Relaxed structures: MgGeN2

A uniaxial stress strained MgGeN2 along [11-20]. Positive strain is tensile. Indices refer to the conventional cell of the ordered crystal (R-3m). The atoms and the rest of the lattice relaxed, so that the only stress is the imposed one.

MgGeN2 (R-3m), relaxed in PBEsol (VASP):
{"group": "R-3m", "cell": {"a": 2.964, "c": 14.911}, "sites": [["Ge", "3a", 0, 0, 0], ["Mg", "3b", 0, 0, 0.5], ["N", "6c", 0, 0, 0.2589]]}

MgGeN2 (R-3m), relaxed in PBEsol+D3 (SIESTA):
{"group": "R-3m", "cell": {"a": 2.969, "c": 14.946}, "sites": [["Ge", "3a", 0, 0, 0], ["Mg", "3b", 0, 0, 0.5], ["N", "6c", 0, 0, 0.2582]]}

MgGeN2 (R-3m), -1% uniaxial strain along [11-20], relaxed in PBEsol (VASP):
{"group": "C2/m", "cell": {"a": 5.149, "b": 2.934, "c": 5.27, "beta": 109.26}, "sites": [["Ge", "2a", 0, 0, 0], ["Mg", "2d", 0, 0.5, 0.5], ["N", "4i", 0.2404, 0.5, 0.2235]]}

MgGeN2 (R-3m), -1% uniaxial strain along [11-20], relaxed in PBEsol+D3 (SIESTA):
{"group": "C2/m", "cell": {"a": 5.156, "b": 2.939, "c": 5.28, "beta": 109.2}, "sites": [["Ge", "2a", 0, 0, 0], ["Mg", "2d", 0, 0.5, 0.5], ["N", "4i", 0.2409, 0.5, 0.2253]]}

MgGeN2 (R-3m), -0.5% uniaxial strain along [11-20], relaxed in PBEsol (VASP):
{"group": "C2/m", "cell": {"a": 5.141, "b": 2.949, "c": 5.263, "beta": 109.13}, "sites": [["Ge", "2a", 0, 0, 0], ["Mg", "2d", 0, 0.5, 0.5], ["N", "4i", 0.2407, 0.5, 0.2234]]}

MgGeN2 (R-3m), -0.5% uniaxial strain along [11-20], relaxed in PBEsol+D3 (SIESTA):
{"group": "C2/m", "cell": {"a": 5.149, "b": 2.954, "c": 5.274, "beta": 109.09}, "sites": [["Ge", "2a", 0, 0, 0], ["Mg", "2d", 0, 0.5, 0.5], ["N", "4i", 0.2413, 0.5, 0.2253]]}

MgGeN2 (R-3m), +0.5% uniaxial strain along [11-20], relaxed in PBEsol (VASP):
{"group": "C2/m", "cell": {"a": 5.126, "b": 2.979, "c": 5.25, "beta": 108.87}, "sites": [["Ge", "2a", 0, 0, 0], ["Mg", "2d", 0, 0.5, 0.5], ["N", "4i", 0.2415, 0.5, 0.2234]]}

MgGeN2 (R-3m), +0.5% uniaxial strain along [11-20], relaxed in PBEsol+D3 (SIESTA):
{"group": "C2/m", "cell": {"a": 5.136, "b": 2.984, "c": 5.263, "beta": 108.87}, "sites": [["Ge", "2a", 0, 0, 0], ["Mg", "2d", 0, 0.5, 0.5], ["N", "4i", 0.2422, 0.5, 0.2253]]}

MgGeN2 (R-3m), +1% uniaxial strain along [11-20], relaxed in PBEsol (VASP):
{"group": "C2/m", "cell": {"a": 5.119, "b": 2.994, "c": 5.244, "beta": 108.73}, "sites": [["Ge", "2a", 0, 0, 0], ["Mg", "2d", 0, 0.5, 0.5], ["N", "4i", 0.2419, 0.5, 0.2234]]}

MgGeN2 (R-3m), +1% uniaxial strain along [11-20], relaxed in PBEsol+D3 (SIESTA):
{"group": "C2/m", "cell": {"a": 5.129, "b": 2.999, "c": 5.257, "beta": 108.76}, "sites": [["Ge", "2a", 0, 0, 0], ["Mg", "2d", 0, 0.5, 0.5], ["N", "4i", 0.2426, 0.5, 0.2253]]}

MgGeN2 (R-3m), +1% uniaxial strain along [11-20], other dimensions held, relaxed in PBEsol (VASP):
{"group": "C2/m", "cell": {"a": 5.134, "b": 2.994, "c": 5.257, "beta": 109.0}, "sites": [["Ge", "2a", 0, 0, 0], ["Mg", "2d", 0, 0.5, 0.5], ["N", "4i", 0.242, 0.5, 0.2232]]}

MgGeN2 (R-3m), +1% uniaxial strain along [11-20], other dimensions held, relaxed in PBEsol+D3 (SIESTA):
{"group": "C2/m", "cell": {"a": 5.142, "b": 2.999, "c": 5.269, "beta": 108.99}, "sites": [["Ge", "2a", 0, 0, 0], ["Mg", "2d", 0, 0.5, 0.5], ["N", "4i", 0.2426, 0.5, 0.2252]]}
